Relaxed structures: In4Al2NP5

One point defect at a time was put into In4Al2NP5: Al-on-P antisite (site 1 of 5); P interstitial. The perfect cell has 24 atoms. Its lattice was held, and the atoms relaxed.

In4Al2NP5 (Pm), relaxed in r2SCAN+D3(BJ):
{"group": "Pm", "cell": {"a": 6.833, "b": 3.949, "c": 9.682, "beta": 90.33}, "sites": [["Al", "1a", 0.6621, 0, 0.3245], ["Al", "1b", 0.1708, 0.5, 0.3405], ["In", "1a", 0.0307, 0, 0.9984], ["In", "1a", 0.3343, 0, 0.6944], ["In", "1b", 0.4711, 0.5, 0.9877], ["In", "1b", 0.8342, 0.5, 0.6564], ["N", "1a", 0.3336, 0, 0.9199], ["P", "1a", 0.0042, 0, 0.2636], ["P", "1a", 0.6555, 0, 0.5668], ["P", "1b", 0.1781, 0.5, 0.5827], ["P", "1b", 0.4935, 0.5, 0.2503], ["P", "1b", 0.8319, 0.5, 0.9148]]}

A neutral Al-on-P antisite (site 1 of 5) in In4Al2NP5 (Pm), 24-atom cell, relaxed in r2SCAN:
24
Lattice="-6.8628 -3.9664 0.0184 6.8628 -3.9664 -0.0184 -0.0261 3.9664 9.7212" pbc="T T T"
In 6.645 -3.974 0.046
In -3.055 -5.95 0.145
In -0.217 -3.959 0.065
In -3.221 -1.983 0.207
P 1.219 -1.983 0.672
P 1.142 -5.95 0.836
N 4.604 -4.03 0.856
N -2.259 -3.903 0.874
In 4.561 -3.99 3.014
In -2.302 -3.943 3.032
In 1.134 -1.983 3.145
In -5.757 -1.983 3.36
P -1.171 -1.983 4.07
P 5.613 -1.983 4.058
P 2.306 -3.931 4.159
P 2.306 -0.036 4.159
Al -1.009 -1.983 6.366
Al 5.631 -1.983 6.388
Al 2.188 -3.828 6.483
Al 2.188 -0.138 6.483
P -0.095 -3.987 7.2
P -0.095 0.02 7.2
Al -3.44 -1.983 7.285
P 3.441 -1.983 7.332

A neutral Al-on-P antisite (site 1 of 5) in In4Al2NP5 (Pm), 24-atom cell, relaxed in PBEsol:
24
Lattice="-6.8426 -3.9496 0.0171 6.8426 -3.9496 -0.0171 -0.0242 3.9496 9.6907" pbc="T T T"
In -3.028 -5.924 0.131
In 6.625 -3.955 0.055
In -0.218 -3.944 0.072
In -3.213 -1.975 0.219
P 1.232 -1.975 0.635
P 1.14 -5.924 0.846
N 4.586 -4.009 0.852
N -2.256 -3.891 0.869
In 4.55 -3.977 3.004
In -2.293 -3.922 3.021
In 1.146 -1.975 3.105
In -5.741 -1.975 3.362
P -1.146 -1.975 4.046
P 5.591 -1.975 4.045
P 2.305 -3.91 4.149
P 2.305 -0.04 4.149
Al -1.009 -1.975 6.345
Al 5.608 -1.975 6.371
Al 2.169 -3.796 6.471
Al 2.169 -0.153 6.471
P -0.103 -3.971 7.189
Al -3.438 -1.975 7.237
P -0.103 0.022 7.189
P 3.431 -1.975 7.33

A neutral Al-on-P antisite (site 1 of 5) in In4Al2NP5 (Pm), 24-atom cell, relaxed in r2SCAN+D3(BJ):
24
Lattice="-6.8327 -3.9495 0.0195 6.8327 -3.9495 -0.0195 -0.0276 3.9495 9.6818" pbc="T T T"
In 6.617 -3.957 0.043
In -3.034 -5.924 0.141
In -0.215 -3.942 0.062
In -3.208 -1.975 0.208
P 1.222 -1.975 0.66
P 1.138 -5.924 0.835
N 4.583 -4.012 0.85
N -2.25 -3.887 0.87
In 4.537 -3.973 3.001
In -2.295 -3.926 3.02
In 1.13 -1.975 3.124
In -5.734 -1.975 3.352
P 5.584 -1.975 4.043
P 2.295 -3.913 4.146
P -1.164 -1.975 4.052
P 2.295 -0.037 4.146
Al -1.008 -1.975 6.341
Al 5.603 -1.975 6.363
Al 2.176 -3.811 6.461
Al 2.176 -0.139 6.461
P -0.098 -3.97 7.171
P -0.098 0.021 7.171
Al -3.427 -1.975 7.253
P 3.424 -1.975 7.306

A neutral P interstitial in In4Al2NP5 (Pm), 24-atom cell, spin-polarized, relaxed in r2SCAN:
25
Lattice="-6.8628 -3.9664 0.0184 6.8628 -3.9664 -0.0184 -0.0261 3.9664 9.7212" pbc="T T T"
In -3.37 -2.151 0.098
P 1.092 -5.985 0.749
N -2.202 -3.838 0.748
P 4.939 -3.507 0.784
P 1.338 -2.121 0.798
N 3.924 -4.584 1.438
In -2.248 -3.98 2.919
In 1.031 -5.993 3.246
In 1.187 -1.849 3.267
In -2.51 -0.213 3.511
P 5.549 -2.054 4.025
P -1.109 -2.108 4.134
P 2.059 -3.948 4.236
P 2.414 0.092 4.158
Al -1.134 -1.982 6.449
Al 5.678 -1.954 6.357
Al 2.267 -3.877 6.502
Al 2.319 0.066 6.52
P -0.014 -3.974 7.082
P -3.412 -1.87 7.148
P -0.025 0.04 7.108
P 3.46 -1.919 7.257
In -3.24 -1.607 9.648
In -6.681 -0.178 9.555
In -0.19 0 9.66

A neutral P interstitial in In4Al2NP5 (Pm), 24-atom cell, spin-polarized, relaxed in r2SCAN+D3(BJ):
25
Lattice="-6.8327 -3.9495 0.0195 6.8327 -3.9495 -0.0195 -0.0276 3.9495 9.6818" pbc="T T T"
In -3.364 -2.139 0.096
P 1.073 -5.982 0.739
N -2.181 -3.81 0.74
P 4.924 -3.505 0.799
P 1.365 -2.135 0.794
N 3.869 -4.552 1.437
In -2.231 -3.957 2.902
In 1.018 -5.966 3.227
In 1.193 -1.828 3.249
In -2.516 -0.217 3.509
P 5.514 -2.047 4.005
P -1.096 -2.094 4.114
P 2.412 0.105 4.141
P 2.03 -3.928 4.228
Al 5.648 -1.941 6.327
Al -1.128 -1.968 6.422
Al 2.25 -3.854 6.485
Al 2.309 0.071 6.493
P -0.023 -3.955 7.06
P -3.396 -1.857 7.116
P -0.024 0.046 7.073
P 3.442 -1.905 7.228
In 0.177 3.733 9.503
In -3.199 -1.602 9.602
In -0.18 -0.005 9.616
